Relaxed structures: Sc2FePt

The outermost plane of Fe on both faces of a (110) film of Sc2FePt was replaced by Co, Cu or Ru. The film has 20 atoms in its cell. They relaxed, at the in-plane lattice that an earlier step gave it.

A (110) film of Sc2FePt, about 11 Å thick, spin-polarized, relaxed in PBEsol:
20
Lattice="6.2374 0 0 0 4.4958 0 0 0 21.9764" pbc="T T F"
Sc 1.518 2.248 6.448
Sc 4.72 2.248 6.448
Fe 0 0 6.585
Pt 3.119 0 6.59
Fe 0 2.248 8.675
Pt 3.119 2.248 8.711
Sc 1.478 0 8.756
Sc 4.759 0 8.756
Fe 0 0 10.988
Pt 3.119 0 10.988
Sc 1.462 2.248 10.988
Sc 4.775 2.248 10.988
Sc 1.478 0 13.221
Sc 4.759 0 13.221
Fe 0 2.248 13.302
Pt 3.119 2.248 13.265
Fe 0 0 15.391
Pt 3.119 0 15.386
Sc 1.518 2.248 15.529
Sc 4.72 2.248 15.529

A (110) film of Sc2FePt, about 11 Å thick, spin-polarized, relaxed in r2SCAN (doubtful):
20
Lattice="6.2374 0 0 0 4.4958 0 0 0 21.9764" pbc="T T F"
Sc 1.607 2.248 6.123
Sc 4.63 2.248 6.123
Pt 3.119 0 6.456
Fe 0 0 6.657
Fe 0 2.248 8.231
Pt 3.119 2.248 8.552
Sc 1.547 0 8.731
Sc 4.691 0 8.731
Fe 0 0 10.988
Pt 3.119 0 10.988
Sc 1.491 2.248 10.988
Sc 4.747 2.248 10.988
Sc 1.547 0 13.246
Sc 4.691 0 13.246
Pt 3.119 2.248 13.425
Fe 0 2.248 13.745
Fe 0 0 15.319
Pt 3.119 0 15.521
Sc 1.607 2.248 15.854
Sc 4.63 2.248 15.854

A (110) film of Sc2FePt, about 11 Å thick, with Co for the outermost Fe, relaxed in PBEsol:
20
Lattice="6.2374 0 0 0 4.4958 0 0 0 22.0806" pbc="T T F"
Sc 1.5 2.248 6.52
Sc 4.737 2.248 6.52
Pt 3.119 0 6.651
Co 0 0 6.806
Fe 0 2.248 8.736
Sc 1.475 0 8.802
Sc 4.763 0 8.802
Pt 3.119 2.248 8.768
Fe 0 0 11.04
Pt 3.119 0 11.04
Sc 1.459 2.248 11.04
Sc 4.779 2.248 11.04
Sc 1.475 0 13.279
Sc 4.763 0 13.279
Fe 0 2.248 13.344
Pt 3.119 2.248 13.312
Co 0 0 15.275
Pt 3.119 0 15.43
Sc 1.5 2.248 15.56
Sc 4.737 2.248 15.56

A (110) film of Sc2FePt, about 11 Å thick, with Co for the outermost Fe, relaxed in r2SCAN:
20
Lattice="6.2374 0 0 0 4.4958 0 0 0 22.0806" pbc="T T F"
Sc 1.501 2.248 6.451
Sc 4.736 2.248 6.451
Pt 3.119 0 6.581
Co 0 0 6.732
Fe 0 2.248 8.72
Pt 3.119 2.248 8.734
Sc 1.476 0 8.768
Sc 4.761 0 8.768
Fe 0 0 11.04
Pt 3.119 0 11.04
Sc 1.462 2.248 11.04
Sc 4.776 2.248 11.04
Sc 1.476 0 13.313
Sc 4.761 0 13.313
Pt 3.119 2.248 13.346
Fe 0 2.248 13.361
Co 0 0 15.349
Pt 3.119 0 15.499
Sc 1.501 2.248 15.63
Sc 4.736 2.248 15.63

A (110) film of Sc2FePt, about 11 Å thick, with Cu for the outermost Fe, relaxed in PBEsol:
20
Lattice="6.2374 0 0 0 4.4958 0 0 0 22.0806" pbc="T T F"
Sc 1.549 2.248 6.477
Sc 4.689 2.248 6.477
Cu 0 0 6.676
Pt 3.119 0 6.663
Fe 0 2.248 8.682
Pt 3.119 2.248 8.739
Sc 1.488 0 8.82
Sc 4.749 0 8.82
Fe 0 0 11.04
Pt 3.119 0 11.04
Sc 1.461 2.248 11.04
Sc 4.776 2.248 11.04
Sc 1.488 0 13.261
Sc 4.749 0 13.261
Pt 3.119 2.248 13.341
Fe 0 2.248 13.398
Cu 0 0 15.404
Pt 3.119 0 15.418
Sc 1.549 2.248 15.604
Sc 4.689 2.248 15.604

A (110) film of Sc2FePt, about 11 Å thick, with Cu for the outermost Fe, relaxed in r2SCAN:
20
Lattice="6.2374 0 0 0 4.4958 0 0 0 22.0806" pbc="T T F"
Sc 1.546 2.248 6.407
Sc 4.691 2.248 6.407
Cu 0 0 6.634
Pt 3.119 0 6.588
Fe 0 2.248 8.666
Pt 3.119 2.248 8.695
Sc 1.493 0 8.787
Sc 4.744 0 8.787
Fe 0 0 11.04
Pt 3.119 0 11.04
Sc 1.465 2.248 11.04
Sc 4.772 2.248 11.04
Sc 1.493 0 13.293
Sc 4.744 0 13.293
Fe 0 2.248 13.415
Pt 3.119 2.248 13.386
Cu 0 0 15.446
Pt 3.119 0 15.493
Sc 1.546 2.248 15.674
Sc 4.691 2.248 15.674

A (110) film of Sc2FePt, about 11 Å thick, with Ru for the outermost Fe, relaxed in PBEsol:
20
Lattice="6.2374 0 0 0 4.4958 0 0 0 22.0806" pbc="T T F"
Sc 1.516 2.248 6.49
Sc 4.721 2.248 6.49
Pt 3.119 0 6.633
Ru 0 0 6.668
Sc 1.48 0 8.799
Sc 4.757 0 8.799
Fe 0 2.248 8.764
Pt 3.119 2.248 8.768
Fe 0 0 11.04
Pt 3.119 0 11.04
Sc 1.462 2.248 11.04
Sc 4.775 2.248 11.04
Sc 1.48 0 13.282
Sc 4.757 0 13.282
Fe 0 2.248 13.316
Pt 3.119 2.248 13.313
Ru 0 0 15.413
Pt 3.119 0 15.447
Sc 1.516 2.248 15.591
Sc 4.721 2.248 15.591

A (110) film of Sc2FePt, about 11 Å thick, with Ru for the outermost Fe, relaxed in r2SCAN:
20
Lattice="6.2374 0 0 0 4.4958 0 0 0 22.0806" pbc="T T F"
Sc 1.523 2.248 6.422
Sc 4.714 2.248 6.422
Ru 0 0 6.594
Pt 3.119 0 6.561
Fe 0 2.248 8.743
Pt 3.119 2.248 8.732
Sc 1.483 0 8.765
Sc 4.754 0 8.765
Fe 0 0 11.04
Pt 3.119 0 11.04
Sc 1.466 2.248 11.04
Sc 4.771 2.248 11.04
Sc 1.483 0 13.316
Sc 4.754 0 13.316
Fe 0 2.248 13.337
Pt 3.119 2.248 13.348
Ru 0 0 15.487
Pt 3.119 0 15.519
Sc 1.523 2.248 15.658
Sc 4.714 2.248 15.658
